Computed properties of Mg4AgIn5 (P4/mmm)

The starting structure is a calculated one from the Alexandria database (agm003643673).

The geometry is from r2SCAN (our DFT code, 500 eV cutoff) under symmetry constraints. Values from PBEsol (our DFT code) and the machine-learned potential PET-MAD-S 1.6 follow a separate relaxation.

Computing times, on virtual CPUs of a shared AMD EPYC server
Method | k-points | One run
r2SCAN (our DFT code) | 10×10×2 | 81 s on 1 CPU
r2SCAN (VASP) | 10×10×2 | not given
PBEsol (our DFT code) | 10×10×2 | 55 s on 1 CPU
mTASK (VASP) | 10×10×2 | not given
r2SCAN+SOC (our DFT code) | 10×10×2 | 94 s on 2 CPUs
HSE06 (our DFT code) | 10×10×2 | 46 s on 8 CPUs
HSE03 (our DFT code) | 10×10×2 | 40 s on 8 CPUs
PET-MAD-S 1.6 | n/a | under 1 s on 1 CPU
One run is the wall time to compute the 10-atom cell from scratch, at fixed geometry with those k-points, plus any analysis of its bands, orbitals and charges, which differs between methods.

The density of states is a broadened average over interpolated bands, and can be 20% or more from the value at the Fermi level itself.

Formation energy (eV/atom): r2SCAN gives −0.108, PBEsol gives −0.102, PET-MAD-S 1.6 gives −0.120
Volume per atom (Å³): r2SCAN gives 22.16, PBEsol gives 21.86, PET-MAD-S 1.6 gives 21.93
Bulk modulus (GPa): PBEsol gives 49, PET-MAD-S 1.6 gives 48
Density of states at E_F (states/eV per atom): r2SCAN gives 0.32, PBEsol gives 0.34
Shear modulus (GPa): PBEsol gives 14, PET-MAD-S 1.6 gives 15
Debye temperature from elasticity (K): PBEsol gives 183, PET-MAD-S 1.6 gives 193
Highest phonon at Γ (cm⁻¹): PBEsol gives 202, PET-MAD-S 1.6 gives 203

It has no band gap in r2SCAN. It has none in HSE06 or HSE03 either.

At 0 K, PBEsol finds no imaginary vibration at the zone centre.

The crystal is tetragonal, P4/mmm (No. 123), with a = 3.206 Å, c = 21.562 Å. Its sites are Mg 2g (0, 0, 0.1958), 2g (0, 0, 0.3985); Ag 1a (0, 0, 0); In 1d (1/2, 1/2, 1/2), 2h (1/2, 1/2, 0.0930), 2h (1/2, 1/2, 0.2974).